Relaxed structures: TiMnIrRu

In TiMnIrRu, every Ru atom was replaced by Ni, Cu or Pd. Each began in the structure of TiMnIrRu, and the atoms and the lattice relaxed within its symmetry.

TiMnIrRu (P42/mmc), spin-polarized, relaxed in MS1 (VASP):
{"group": "P4_2/mmc", "cell": {"a": 4.242, "c": 6.233}, "sites": [["Ir", "2d", 0, 0.5, 0.5], ["Mn", "2f", 0.5, 0.5, 0.25], ["Ru", "2c", 0, 0.5, 0], ["Ti", "2e", 0, 0, 0.25]]}

TiMnIrRu (P42/mmc), spin-polarized, relaxed in r2SCAN+rVV10 (our DFT code):
{"group": "P4_2/mmc", "cell": {"a": 4.253, "c": 6.198}, "sites": [["Ir", "2d", 0, 0.5, 0.5], ["Mn", "2f", 0.5, 0.5, 0.25], ["Ru", "2c", 0, 0.5, 0], ["Ti", "2e", 0, 0, 0.25]]}

TiMnIrRu (P42/mmc), spin-polarized, relaxed in HSE06 (our DFT code):
{"group": "P4_2/mmc", "cell": {"a": 4.283, "c": 6.187}, "sites": [["Ir", "2d", 0, 0.5, 0.5], ["Mn", "2f", 0.5, 0.5, 0.25], ["Ru", "2c", 0, 0.5, 0], ["Ti", "2e", 0, 0, 0.25]]}

TiMnIrRu (P42/mmc), spin-polarized, relaxed in HSE03 (our DFT code):
{"group": "P4_2/mmc", "cell": {"a": 4.284, "c": 6.194}, "sites": [["Ir", "2d", 0, 0.5, 0.5], ["Mn", "2f", 0.5, 0.5, 0.25], ["Ru", "2c", 0, 0.5, 0], ["Ti", "2e", 0, 0, 0.25]]}

TiMnIrNi (P42/mmc), spin-polarized, relaxed in PBEsol (our DFT code) (doubtful: it relaxed to a cell whose proportions differ from the given one's by over 8%):
{"group": "P4_2/mmc", "cell": {"a": 3.741, "c": 7.249}, "sites": [["Ir", "2d", 0, 0.5, 0.5], ["Mn", "2f", 0.5, 0.5, 0.25], ["Ni", "2c", 0, 0.5, 0], ["Ti", "2e", 0, 0, 0.25]]}

TiMnIrNi (P42/mmc), spin-polarized, relaxed in r2SCAN+rVV10 (our DFT code):
{"group": "P4_2/mmc", "cell": {"a": 3.926, "c": 6.95}, "sites": [["Ir", "2d", 0, 0.5, 0.5], ["Mn", "2f", 0.5, 0.5, 0.25], ["Ni", "2c", 0, 0.5, 0], ["Ti", "2e", 0, 0, 0.25]]}

TiMnIrCu (P42/mmc), spin-polarized, relaxed in PBEsol (our DFT code):
{"group": "P4_2/mmc", "cell": {"a": 3.753, "c": 7.424}, "sites": [["Cu", "2c", 0, 0.5, 0], ["Ir", "2d", 0, 0.5, 0.5], ["Mn", "2f", 0.5, 0.5, 0.25], ["Ti", "2e", 0, 0, 0.25]]}

TiMnIrCu (P42/mmc), spin-polarized, relaxed in r2SCAN+rVV10 (our DFT code) (doubtful):
{"group": "P4_2/mmc", "cell": {"a": 3.87, "c": 7.259}, "sites": [["Cu", "2c", 0, 0.5, 0], ["Ir", "2d", 0, 0.5, 0.5], ["Mn", "2f", 0.5, 0.5, 0.25], ["Ti", "2e", 0, 0, 0.25]]}

TiMnIrPd (P42/mmc), spin-polarized, relaxed in PBEsol (our DFT code):
{"group": "P4_2/mmc", "cell": {"a": 3.903, "c": 7.285}, "sites": [["Ir", "2d", 0, 0.5, 0.5], ["Mn", "2f", 0.5, 0.5, 0.25], ["Pd", "2c", 0, 0.5, 0], ["Ti", "2e", 0, 0, 0.25]]}

TiMnIrPd (P42/mmc), spin-polarized, relaxed in MS1 (VASP):
{"group": "P4_2/mmc", "cell": {"a": 4.015, "c": 7.155}, "sites": [["Ir", "2d", 0, 0.5, 0.5], ["Mn", "2f", 0.5, 0.5, 0.25], ["Pd", "2c", 0, 0.5, 0], ["Ti", "2e", 0, 0, 0.25]]}

TiMnIrPd (P42/mmc), spin-polarized, relaxed in r2SCAN+rVV10 (our DFT code):
{"group": "P4_2/mmc", "cell": {"a": 4.05, "c": 7.071}, "sites": [["Ir", "2d", 0, 0.5, 0.5], ["Mn", "2f", 0.5, 0.5, 0.25], ["Pd", "2c", 0, 0.5, 0], ["Ti", "2e", 0, 0, 0.25]]}

TiMnIrNi (P42/mmc), held on the lattice of TiMnIrRu, spin-polarized, relaxed in r2SCAN (our DFT code):
{"group": "P4_2/mmc", "cell": {"a": 4.267, "c": 6.214}, "sites": [["Ir", "2d", 0, 0.5, 0.5], ["Mn", "2f", 0.5, 0.5, 0.25], ["Ni", "2c", 0, 0.5, 0], ["Ti", "2e", 0, 0, 0.25]]}

TiMnIrNi (P42/mmc), held on the lattice of TiMnIrRu, spin-polarized, relaxed in PBEsol (our DFT code):
{"group": "P4_2/mmc", "cell": {"a": 4.204, "c": 6.207}, "sites": [["Ir", "2d", 0, 0.5, 0.5], ["Mn", "2f", 0.5, 0.5, 0.25], ["Ni", "2c", 0, 0.5, 0], ["Ti", "2e", 0, 0, 0.25]]}

TiMnIrNi (P42/mmc), held on the lattice of TiMnIrRu, spin-polarized, relaxed in r2SCAN+rVV10 (our DFT code):
{"group": "P4_2/mmc", "cell": {"a": 4.253, "c": 6.198}, "sites": [["Ir", "2d", 0, 0.5, 0.5], ["Mn", "2f", 0.5, 0.5, 0.25], ["Ni", "2c", 0, 0.5, 0], ["Ti", "2e", 0, 0, 0.25]]}

TiMnIrNi (P42/mmc), held on the lattice of TiMnIrRu, spin-polarized, relaxed in HSE06 (our DFT code) (doubtful):
{"group": "P4_2/mmc", "cell": {"a": 4.283, "c": 6.185}, "sites": [["Ir", "2d", 0, 0.5, 0.5], ["Mn", "2f", 0.5, 0.5, 0.25], ["Ni", "2c", 0, 0.5, 0], ["Ti", "2e", 0, 0, 0.25]]}

TiMnIrNi (P42/mmc), held on the lattice of TiMnIrRu, spin-polarized, relaxed in HSE03 (our DFT code) (doubtful):
{"group": "P4_2/mmc", "cell": {"a": 4.285, "c": 6.191}, "sites": [["Ir", "2d", 0, 0.5, 0.5], ["Mn", "2f", 0.5, 0.5, 0.25], ["Ni", "2c", 0, 0.5, 0], ["Ti", "2e", 0, 0, 0.25]]}
